Relaxed structures: In3GaAs4

In In3GaAs4, every Ga atom was replaced by B or Al. Each began in the structure of In3GaAs4, and the atoms and the lattice relaxed within its symmetry.

In3GaAs4 (Pmm2), relaxed in PBEsol+D3(BJ) (GPAW):
{"group": "Pmm2", "cell": {"a": 4.182, "b": 8.393, "c": 5.922}, "sites": [["As", "1c", 0.5, 0, 0.2237], ["As", "1d", 0.5, 0.5, 0.2596], ["As", "2g", 0, 0.2389, 0.7597], ["Ga", "1a", 0, 0, 0.9979], ["In", "1b", 0, 0.5, 0.0005], ["In", "2h", 0.5, 0.2414, 0.4994]]}

In3GaAs4 (Pmm2), relaxed in MS0 (VASP):
{"group": "Pmm2", "cell": {"a": 4.251, "b": 8.516, "c": 5.998}, "sites": [["As", "1c", 0.5, 0, 0.2225], ["As", "1d", 0.5, 0.5, 0.2593], ["As", "2g", 0, 0.2376, 0.76], ["Ga", "1a", 0, 0, 0.9984], ["In", "1b", 0, 0.5, 0.0007], ["In", "2h", 0.5, 0.2411, 0.4995]]}

In3GaAs4 (Pmm2), relaxed in r2SCAN+SOC (our DFT code):
{"group": "Pmm2", "cell": {"a": 4.235, "b": 8.488, "c": 5.997}, "sites": [["As", "1c", 0.5, 0, 0.2217], ["As", "1d", 0.5, 0.5, 0.26], ["As", "2g", 0, 0.2377, 0.7603], ["Ga", "1a", 0, 0, 0.9968], ["In", "1b", 0, 0.5, 0.0015], ["In", "2h", 0.5, 0.2409, 0.4997]]}

In3GaAs4 (Pmm2), relaxed in LDA (CP2K):
{"group": "Pmm2", "cell": {"a": 4.194, "b": 8.417, "c": 5.94}, "sites": [["As", "1c", 0.5, 0, 0.222], ["As", "1d", 0.5, 0.5, 0.2602], ["As", "2g", 0, 0.2379, 0.7604], ["Ga", "1a", 0, 0, 0.9972], ["In", "1b", 0, 0.5, 0.001], ["In", "2h", 0.5, 0.2409, 0.4994]]}

In3BAs4 (Pmm2), relaxed in r2SCAN (our DFT code):
{"group": "Pmm2", "cell": {"a": 4.049, "b": 8.183, "c": 5.847}, "sites": [["As", "1c", 0.5, 0, 0.1728], ["As", "1d", 0.5, 0.5, 0.2842], ["As", "2g", 0, 0.2123, 0.7806], ["B", "1a", 0, 0, 0.9803], ["In", "1b", 0, 0.5, 0.0065], ["In", "2h", 0.5, 0.222, 0.4975]]}

In3BAs4 (Pmm2), relaxed in PBEsol (our DFT code):
{"group": "Pmm2", "cell": {"a": 4.019, "b": 8.152, "c": 5.828}, "sites": [["As", "1c", 0.5, 0, 0.1695], ["As", "1d", 0.5, 0.5, 0.2859], ["As", "2g", 0, 0.2117, 0.7817], ["B", "1a", 0, 0, 0.9818], ["In", "1b", 0, 0.5, 0.0057], ["In", "2h", 0.5, 0.2206, 0.4969]]}

In3BAs4 (Pmm2), relaxed in PBEsol+D3(BJ) (GPAW):
{"group": "Pmm2", "cell": {"a": 3.969, "b": 8.072, "c": 5.777}, "sites": [["As", "1c", 0.5, 0, 0.1703], ["As", "1d", 0.5, 0.5, 0.2856], ["As", "2g", 0, 0.2123, 0.7818], ["B", "1a", 0, 0, 0.9842], ["In", "1b", 0, 0.5, 0.0033], ["In", "2h", 0.5, 0.2208, 0.4965]]}

In3BAs4 (Pmm2), relaxed in MS0 (VASP):
{"group": "Pmm2", "cell": {"a": 4.032, "b": 8.179, "c": 5.863}, "sites": [["As", "1c", 0.5, 0, 0.1734], ["As", "1d", 0.5, 0.5, 0.283], ["As", "2g", 0, 0.2115, 0.781], ["B", "1a", 0, 0, 0.9821], ["In", "1b", 0, 0.5, 0.0038], ["In", "2h", 0.5, 0.2229, 0.4977]]}

In3BAs4 (Pmm2), relaxed in r2SCAN+SOC (our DFT code):
{"group": "Pmm2", "cell": {"a": 4.048, "b": 8.182, "c": 5.847}, "sites": [["As", "1c", 0.5, 0, 0.173], ["As", "1d", 0.5, 0.5, 0.2841], ["As", "2g", 0, 0.2123, 0.7806], ["B", "1a", 0, 0, 0.9804], ["In", "1b", 0, 0.5, 0.0064], ["In", "2h", 0.5, 0.222, 0.4975]]}

In3BAs4 (Pmm2), relaxed in HISS (our DFT code):
{"group": "Pmm2", "cell": {"a": 4.008, "b": 8.11, "c": 5.822}, "sites": [["As", "1c", 0.5, 0, 0.1749], ["As", "1d", 0.5, 0.5, 0.2822], ["As", "2g", 0, 0.2123, 0.7801], ["B", "1a", 0, 0, 0.9824], ["In", "1b", 0, 0.5, 0.0048], ["In", "2h", 0.5, 0.223, 0.4978]]}

In3BAs4 (Pmm2), relaxed in HSE06 (VASP):
{"group": "Pmm2", "cell": {"a": 4.032, "b": 8.157, "c": 5.851}, "sites": [["As", "1c", 0.5, 0, 0.173], ["As", "1d", 0.5, 0.5, 0.2833], ["As", "2g", 0, 0.2119, 0.7805], ["B", "1a", 0, 0, 0.9819], ["In", "1b", 0, 0.5, 0.0056], ["In", "2h", 0.5, 0.2221, 0.4976]]}

In3AlAs4 (Pmm2), relaxed in PBEsol+D3(BJ) (GPAW):
{"group": "Pmm2", "cell": {"a": 4.186, "b": 8.378, "c": 5.905}, "sites": [["Al", "1a", 0, 0, 0.9992], ["As", "1c", 0.5, 0, 0.2216], ["As", "1d", 0.5, 0.5, 0.2589], ["As", "2g", 0, 0.238, 0.7603], ["In", "1b", 0, 0.5, 0.0001], ["In", "2h", 0.5, 0.2414, 0.4998]]}

In3AlAs4 (Pmm2), relaxed in MS0 (VASP):
{"group": "Pmm2", "cell": {"a": 4.246, "b": 8.501, "c": 5.994}, "sites": [["Al", "1a", 0, 0, 0.9979], ["As", "1c", 0.5, 0, 0.2208], ["As", "1d", 0.5, 0.5, 0.2597], ["As", "2g", 0, 0.2376, 0.7604], ["In", "1b", 0, 0.5, 0.0012], ["In", "2h", 0.5, 0.2409, 0.4998]]}

In3AlAs4 (Pmm2), relaxed in r2SCAN+SOC (our DFT code):
{"group": "Pmm2", "cell": {"a": 4.236, "b": 8.485, "c": 5.99}, "sites": [["Al", "1a", 0, 0, 0.9982], ["As", "1c", 0.5, 0, 0.2206], ["As", "1d", 0.5, 0.5, 0.2594], ["As", "2g", 0, 0.2372, 0.7608], ["In", "1b", 0, 0.5, 0.0007], ["In", "2h", 0.5, 0.2411, 0.4998]]}

In3AlAs4 (Pmm2), relaxed in HISS (our DFT code):
{"group": "Pmm2", "cell": {"a": 4.211, "b": 8.427, "c": 5.961}, "sites": [["Al", "1a", 0, 0, 0.9985], ["As", "1c", 0.5, 0, 0.2226], ["As", "1d", 0.5, 0.5, 0.2585], ["As", "2g", 0, 0.2379, 0.76], ["In", "1b", 0, 0.5, 0.0006], ["In", "2h", 0.5, 0.2417, 0.4999]]}
